Computed properties of AlScZr2 (P4mm)

This crystal was built from MgScZr2 (P4mm) by replacing Mg by Al.

The geometry is from r2SCAN (our DFT code, 500 eV cutoff) under symmetry constraints. Values from PBEsol (our DFT code) follow a separate relaxation.

Computing times, on virtual CPUs of a shared AMD EPYC server
Method | k-points | One run
r2SCAN (our DFT code) | 13×13×5 | 48 s on 1 CPU
PBEsol (our DFT code) | 13×13×5 | 21 s on 1 CPU
LAK (VASP) | 13×13×5 | not given
MS0 (VASP) | 13×13×5 | not given
HSE06 (our DFT code) | 11×11×4 | 56 s on 4 CPUs
RPA@r2SCAN (VASP) | n/a | not given
One run is the wall time to compute the 4-atom cell from scratch, at fixed geometry with those k-points, plus any analysis of its bands, orbitals and charges, which differs between methods. The RPA's time for a cell covers about twenty starts of its program, on the primitive cell and several k-meshes, which count as one run.

The plasma energy is the unscreened one, from the bands' slopes on the Fermi surface, which was sampled on a fine grid of its own, and not on the k-mesh. It is not the plasmon's energy, which is shifted by transitions between bands. Among metals that have been measured, Drude fits to optical data mostly come within 10% of such values for simple and noble metals. They are up to about 40% lower for transition metals and their compounds, and lower still for strongly correlated ones. The mean over directions is a root mean square, and can be far from the value in any one direction: here the values in the basal plane and along c differ by a factor of up to 1.6. The resistivity is only the part that phonons cause in a perfect, ordered crystal, by the Boltzmann equation with harmonic phonons and no thermal expansion. In tests, half of 74 compounds measured 1.1 to 2 times r2SCAN's value, or 1.2 to 2.1 times PBEsol's, in part from their defects. A quarter measured more, carbides often several times as much, and a few about a third less than was computed. With a mean free path under about 3 nm a real metal's resistivity begins to saturate. That is left out, and may be why PBEsol puts titanium's and vanadium's about 25% high. Vanadium's is 60% high in r2SCAN, which makes its coupling too strong. The mean over directions is the inverse of the mean conductivity, and is near a polycrystal's value.

The crystal is tetragonal (P4mm). Its primitive cell in fractional coordinates:
a, b, c = 3.209, 3.209, 8.377 Å; α, β, γ = 90°, 90°, 90°
Al 0.5 0.5 0.2552
Sc 0 0 0.0251
Zr 0 0 0.4842
Zr 0.5 0.5 0.7563

Property | Method and value
Formation energy (eV/atom) | r2SCAN gives −0.238, PBEsol gives −0.225
Volume per atom (Å³) | r2SCAN gives 21.57, PBEsol gives 20.79
Resistivity from phonons at 300 K (mean over directions), in μΩ cm | r2SCAN gives 63, PBEsol gives 52
Drude plasma energy (mean over directions), in eV | r2SCAN gives 3.66, PBEsol gives 3.93

It has no band gap in r2SCAN, and the states at the Fermi level are mainly Zr d and Sc d. It has none in HSE06 either.

At 0 K, r2SCAN finds no imaginary vibration in a supercell of 128 atoms. The RPA's numerical error is about 5 meV per atom in a crystal with a clear gap and 15 in one without, or at times three times that, so it doesn't resolve smaller differences. In RPA@r2SCAN (VASP), at the r2SCAN geometry, this crystal's formation energy from the elements is −0.230 eV/atom.